Relaxed structures: LaOs4P12

In LaOs4P12, every La atom was replaced by Y or Pr. Each began in the structure of LaOs4P12, and the atoms and the lattice relaxed within its symmetry.

PrOs4P12 (Im-3), spin-polarized, relaxed in PBEsol (VASP):
{"group": "Im-3", "cell": {"a": 8.053}, "sites": [["Os", "8c", 0.25, 0.25, 0.25], ["P", "24g", 0, 0.3557, 0.1435], ["Pr", "2a", 0, 0, 0]]}
